Tetragonal Mg6ZnGa from first principles

This crystal was built from Mg6AuGa (I4/mmm) by replacing Au by Zn.

Our DFT code relaxed the cell in r2SCAN, with our DFT code's soft PAW datasets, plane waves to 500 eV, Gaussian smearing of 0.1 eV. A copy was also relaxed with PBEsol (our DFT code), the machine-learned potential SevenNet-0 and OFR2 (VASP).

Computing times, on virtual CPUs of a shared AMD EPYC server
Method | k-points | One run
r2SCAN (our DFT code) | 8×8×8 | 60 s on 1 CPU
r2SCAN (GPAW) | 8×8×8 | not given
PBEsol (our DFT code) | 8×8×8 | 37 s on 1 CPU
LAK (VASP) | 8×8×8 | not given
OFR2 (VASP) | 8×8×8 | not given
HSE06 (our DFT code) | 7×7×7 | 87 s on 8 CPUs
HSEsol (our DFT code) | 7×7×7 | 76 s on 8 CPUs
SevenNet-0 | n/a | under 1 s on 1 CPU
One run is the wall time to compute the 8-atom cell from scratch, at fixed geometry with those k-points, plus any analysis of its bands, orbitals and charges, which differs between methods.

The cell's proportions changed by 41% as it relaxed. OFR2 is an orbital-free form of r2SCAN, made for metals, which takes the density's Laplacian in place of the kinetic energy density. The density of states is a broadened average over interpolated bands, and can be 20% or more from the value at the Fermi level itself.

data_Mg6ZnGa
_symmetry_space_group_name_H-M 'I4/mmm'
_symmetry_Int_Tables_number 139
_cell_length_a 4.397
_cell_length_b 4.397
_cell_length_c 16.793
_cell_angle_alpha 90
_cell_angle_beta 90
_cell_angle_gamma 90
loop_
_atom_site_label
_atom_site_fract_x
_atom_site_fract_y
_atom_site_fract_z
Mg1 0 0 0.2493
Mg2 0 0.5 0.1105
Ga1 0 0 0.5
Zn1 0 0 0

Property | Method and value
Formation energy (eV/atom) | r2SCAN gives −0.039, PBEsol gives −0.043, SevenNet-0 gives −0.053, OFR2 gives −0.033
Volume per atom (Å³) | r2SCAN gives 20.29, PBEsol gives 20.22, SevenNet-0 gives 20.80, OFR2 gives 19.75
Bulk modulus (GPa) | PBEsol gives 41, SevenNet-0 gives 41
Density of states at E_F (states/eV per atom) | r2SCAN gives 0.35, PBEsol gives 0.38, OFR2 gives 0.37
Highest phonon at Γ (cm⁻¹) | PBEsol gives 249, SevenNet-0 gives 201

It has no band gap in r2SCAN. It has none in HSE06 or HSEsol either. r2SCAN+D4 in our DFT code has no result, as its dispersion term jumps near this geometry.

At 0 K, SevenNet-0 finds no imaginary vibration in a supercell of 64 atoms.